Y2Co7B3 (P6/mmm)

The starting structure is Materials Project mp-1190692.

VASP relaxed the atoms and the lattice in PBE, with PBE PAW potentials (B, Co, Y_sv), a 520 eV cutoff, Gaussian smearing of 0.1 eV and 6×6×2 k-points along the computed cell's own vectors. The spins are collinear and spin–orbit coupling is left out, so no moment has an orbital part. An atom's moment is the part within a sphere round it, so the atoms' moments needn't add up to the cell's. In a test, such moments on V to Ni lay typically 0.2 to 0.4 μB from measured ordered moments.

Computing times, on virtual CPUs of a shared Intel Xeon server
Method | k-points | Work | Runs | Total CPU time
PBE (VASP) | 6×6×2 | 1 cell of 24 atoms, relaxed | 6 | 5 h
A total includes any relaxation, mostly from another method's geometry, and further runs for band edges, spin states, other properties or references, whose cells and meshes can differ.

The PBE formation energy is against the pure elements, each relaxed by the same method, and has no fitted corrections. In a test on known compounds, such values lay typically 0.05 eV per atom from measured enthalpies, and over 0.18 in one case of ten. It doesn't show whether the crystal is stable against other compounds.

The crystal is hexagonal (P6/mmm). Its 24-atom cell in extended XYZ format, in Å:
24
Lattice="5.0263 0 0 -2.5132 4.3529 0 0 0 12.7307" pbc="T T T"
B 2.513 1.451 6.365
B 0 2.902 6.365
B 2.513 1.451 9.313
B 0 2.902 9.313
B 0 2.902 3.418
B 2.513 1.451 3.418
Co 2.513 1.451 0
Co 0 2.902 0
Co 1.257 2.176 10.76
Co 2.513 0 10.76
Co -1.257 2.176 10.76
Co 1.257 2.176 1.971
Co 2.513 0 1.971
Co -1.257 2.176 1.971
Co 1.257 2.176 7.838
Co 2.513 0 7.838
Co -1.257 2.176 7.838
Co 1.257 2.176 4.893
Co 2.513 0 4.893
Co -1.257 2.176 4.893
Y 0 0 0
Y 0 0 6.365
Y 0 0 9.411
Y 0 0 3.32

Spin moments in μB, in the same order of atoms:
PBE: −0.01 −0.01 −0.02 −0.02 −0.02 −0.02 1.64 1.64 0.72 0.72 0.72 0.72 0.72 0.72 0.13 0.13 0.13 0.13 0.13 0.13 −0.19 −0.02 −0.11 −0.11

Property | Method and value
Net spin moment of the 24-atom cell | PBE gives 7.59 μB
Formation energy | PBE gives −0.401 eV/atom
Volume | PBE gives 11.61 Å³ per atom

In PBE the state given has parallel spins, and no gap or one of under 0.1 eV. Its spins started with sizes of 2.5 μB on Co. The crystal was first relaxed from a start with parallel spins, and two other patterns of signs were then tried at that geometry. Both ended with much the same moments as the first. An order that wasn't tried may lie lower. The relaxation kept the symmetry of the atoms and their starting spins. Any distortions of under 0.02 Å were then averaged out.

The measured saturation moment per atom is 0.1767 μB at 4 K (Burzo et al., 2009; it includes the orbital moment), while PBE gives 0.32 μB.